Relaxed structures: Al4C3

Biaxial strain was applied to Al4C3 in the (0001) plane. Positive strain is tensile. The atoms and the rest of the lattice relaxed, so that the only stress is the imposed one.

Al4C3 (R-3m), -1.6% biaxial strain in the (0001) plane, relaxed in PBE (VASP):
{"group": "R-3m", "cell": {"a": 3.3, "c": 25.242}, "sites": [["Al", "6c", 0, 0, 0.1299], ["Al", "6c", 0, 0, 0.2935], ["C", "3a", 0, 0, 0], ["C", "6c", 0, 0, 0.2171]]}

Al4C3 (R-3m), -0.8% biaxial strain in the (0001) plane, relaxed in PBE (VASP):
{"group": "R-3m", "cell": {"a": 3.327, "c": 25.181}, "sites": [["Al", "6c", 0, 0, 0.1299], ["Al", "6c", 0, 0, 0.2935], ["C", "3a", 0, 0, 0], ["C", "6c", 0, 0, 0.2169]]}

Al4C3 (R-3m), +0.8% biaxial strain in the (0001) plane, relaxed in PBE (VASP):
{"group": "R-3m", "cell": {"a": 3.381, "c": 25.062}, "sites": [["Al", "6c", 0, 0, 0.1299], ["Al", "6c", 0, 0, 0.2935], ["C", "3a", 0, 0, 0], ["C", "6c", 0, 0, 0.2166]]}

Al4C3 (R-3m), +1.6% biaxial strain in the (0001) plane, relaxed in PBE (VASP):
{"group": "R-3m", "cell": {"a": 3.408, "c": 25.005}, "sites": [["Al", "6c", 0, 0, 0.1299], ["Al", "6c", 0, 0, 0.2935], ["C", "3a", 0, 0, 0], ["C", "6c", 0, 0, 0.2164]]}

Al4C3 (R-3m), +1.6% biaxial strain in the (0001) plane, other dimensions held, relaxed in PBE (VASP):
{"group": "R-3m", "cell": {"a": 3.408, "c": 25.121}, "sites": [["Al", "6c", 0, 0, 0.1299], ["Al", "6c", 0, 0, 0.2935], ["C", "3a", 0, 0, 0], ["C", "6c", 0, 0, 0.2165]]}
